Relaxed structures: Pb2SnS2Se

In Pb2SnS2Se, one Se atom in 4 was replaced by As or Sb. All runs used one cell of 24 atoms, in which the atoms and the lattice relaxed.

Pb2SnS2Se (P-3m1), relaxed in r2SCAN (our DFT code):
{"group": "P-3m1", "cell": {"a": 4.235, "c": 10.384}, "sites": [["Pb", "2d", "1/3", "2/3", 0.322], ["S", "2d", "1/3", "2/3", 0.8443], ["Se", "1b", 0, 0, 0.5], ["Sn", "1a", 0, 0, 0]]}

Pb2SnS2Se (P-3m1), relaxed in PBEsol (our DFT code):
{"group": "P-3m1", "cell": {"a": 4.17, "c": 10.241}, "sites": [["Pb", "2d", "1/3", "2/3", 0.6787], ["S", "2d", "1/3", "2/3", 0.1546], ["Se", "1b", 0, 0, 0.5], ["Sn", "1a", 0, 0, 0]]}

Pb2SnS2Se (P-3m1), relaxed in LDA (CP2K):
{"group": "P-3m1", "cell": {"a": 4.116, "c": 10.111}, "sites": [["Pb", "2d", "1/3", "2/3", 0.6774], ["S", "2d", "1/3", "2/3", 0.1562], ["Se", "1b", 0, 0, 0.5], ["Sn", "1a", 0, 0, 0]]}

As substituting for Se in Pb2SnS2Se (P-3m1), 1 in 4, relaxed in r2SCAN (our DFT code):
{"group": "P-3m1", "cell": {"a": 8.398, "c": 10.391}, "sites": [["As", "1b", 0, 0, 0.5], ["Pb", "2d", "1/3", "2/3", 0.3204], ["Pb", "6i", 0.163, 0.3261, 0.6725], ["S", "2d", "1/3", "2/3", 0.8482], ["S", "6i", 0.1668, 0.3335, 0.1551], ["Se", "3f", 0, 0.5, 0.5], ["Sn", "1a", 0, 0, 0], ["Sn", "3e", 0, 0.5, 0]]}

As substituting for Se in Pb2SnS2Se (P-3m1), 1 in 4, relaxed in PBEsol (our DFT code):
{"group": "P-3m1", "cell": {"a": 8.291, "c": 10.289}, "sites": [["As", "1b", 0, 0, 0.5], ["Pb", "2d", "1/3", "2/3", 0.3206], ["Pb", "6i", 0.1633, 0.3266, 0.6735], ["S", "2d", "1/3", "2/3", 0.8474], ["S", "6i", 0.1667, 0.3334, 0.1546], ["Se", "3f", 0, 0.5, 0.5], ["Sn", "1a", 0, 0, 0], ["Sn", "3e", 0, 0.5, 0]]}

As substituting for Se in Pb2SnS2Se (P-3m1), 1 in 4, relaxed in LDA (CP2K):
{"group": "P-3m1", "cell": {"a": 8.18, "c": 10.154}, "sites": [["As", "1b", 0, 0, 0.5], ["Pb", "2d", "1/3", "2/3", 0.3217], ["Pb", "6i", 0.1631, 0.3262, 0.6721], ["S", "2d", "1/3", "2/3", 0.8457], ["S", "6i", 0.1668, 0.3335, 0.1562], ["Se", "3f", 0, 0.5, 0.5], ["Sn", "1a", 0, 0, 0], ["Sn", "3e", 0, 0.5, 0]]}

Sb substituting for Se in Pb2SnS2Se (P-3m1), 1 in 4, relaxed in r2SCAN (our DFT code):
{"group": "P-3m1", "cell": {"a": 8.447, "c": 10.434}, "sites": [["Pb", "2d", "1/3", "2/3", 0.3218], ["Pb", "6i", 0.1675, 0.3351, 0.6781], ["S", "2d", "1/3", "2/3", 0.8539], ["S", "6i", 0.1669, 0.3339, 0.1549], ["Sb", "1b", 0, 0, 0.5], ["Se", "3f", 0, 0.5, 0.5], ["Sn", "1a", 0, 0, 0], ["Sn", "3e", 0, 0.5, 0]]}

Sb substituting for Se in Pb2SnS2Se (P-3m1), 1 in 4, relaxed in PBEsol (our DFT code):
{"group": "P-3m1", "cell": {"a": 8.332, "c": 10.344}, "sites": [["Pb", "2d", "1/3", "2/3", 0.3215], ["Pb", "6i", 0.168, 0.336, 0.6789], ["S", "2d", "1/3", "2/3", 0.8533], ["S", "6i", 0.1669, 0.3338, 0.1546], ["Sb", "1b", 0, 0, 0.5], ["Se", "3f", 0, 0.5, 0.5], ["Sn", "1a", 0, 0, 0], ["Sn", "3e", 0, 0.5, 0]]}

Sb substituting for Se in Pb2SnS2Se (P-3m1), 1 in 4, relaxed in LDA (CP2K):
{"group": "P-3m1", "cell": {"a": 8.224, "c": 10.202}, "sites": [["Pb", "2d", "1/3", "2/3", 0.3228], ["Pb", "6i", 0.1677, 0.3355, 0.6773], ["S", "2d", "1/3", "2/3", 0.852], ["S", "6i", 0.1669, 0.3337, 0.1562], ["Sb", "1b", 0, 0, 0.5], ["Se", "3f", 0, 0.5, 0.5], ["Sn", "1a", 0, 0, 0], ["Sn", "3e", 0, 0.5, 0]]}
